Monoclinic Hf2Pt3SSe9 from first principles

This crystal was built from Sn2Pt3SSe9 (Cm; itself made from PtSe2 by substitution) by replacing Sn by Hf.

Method
HSE06+D3: hybrid DFT (VASP), gave the structure
r2SCAN+D3(BJ): meta-GGA DFT (VASP), relaxed for itself
r2SCAN+rVV10: meta-GGA DFT (VASP), at the HSE06+D3 geometry

Computing times, on virtual CPUs of a shared Intel Xeon server
Method | k-points | One run
HSE06+D3 (VASP) | 3×2×3 | 9.4 min on 16 CPUs
r2SCAN+D3(BJ) (VASP) | 9×4×9 | 4.2 min on 16 CPUs
r2SCAN+rVV10 (VASP) | 9×4×9 | 3.9 min on 16 CPUs
rMS-RPBEl (VASP) | 9×4×9 | 3.6 min on 16 CPUs
One run is the wall time to compute the 15-atom cell from scratch, at fixed geometry with those k-points, plus any analysis of its bands, orbitals and charges, which differs between methods. Semilocal runs correct the energies, forces and stresses of HSE06+D3 (VASP) for a coarse k-mesh, and a single run's time leaves them out.

Spin-orbit coupling is left out of the properties listed below, though the crystal holds Pt. The formation energy's elemental references include the S8 molecule. HSE06+D3 (VASP): In tests on layered crystals, this functional mostly had a layer's own lattice within 1%, but put the layers 2 to 3% too far apart. The HSE06+D3 k-mesh is coarse, which can put its gap about 0.1 eV off.

Structure
The crystal is monoclinic (Cm). Its primitive cell in extended XYZ format, in Å:
15
Lattice="0 3.6902 0 -2.1263 0 8.1915 11.1526 -1.8451 0.5104" pbc="T T T"
S 5.681 0 5.436
Se 6.643 1.845 8.548
Se 3.135 1.845 6.747
Se 6.008 0 1.818
Se 2.635 0 0.466
Se 3.127 1.845 3.326
Se -0.161 1.845 1.563
Se 0.764 0 4.9
Se 8.396 1.845 3.698
Se 9.026 0 6.854
Hf 5.657 1.845 3.759
Hf 0.403 1.845 6.815
Pt -2.03 0 8.099
Pt 8.517 0 2.013
Pt 3.258 0 5.063

Properties
Property | Method and value
Band gap (eV) | HSE06+D3 gives 1.07, r2SCAN+D3(BJ) gives 0.60, r2SCAN+rVV10 gives 0.70
Formation energy (eV/atom) | r2SCAN+D3(BJ) gives −0.865
Volume per atom (Å³) | HSE06+D3 gives 22.74, r2SCAN+D3(BJ) gives 22.57
Harmonic-mean electron mass (m_e) | r2SCAN+D3(BJ) gives 0.661
Harmonic-mean hole mass (m_e) | r2SCAN+D3(BJ) gives 0.86

In HSE06+D3 the gap is indirect; the valence edge is mainly Se p. Rev-vdW-DF2 in the program VASP disagrees on the band gap, giving 0.27 eV.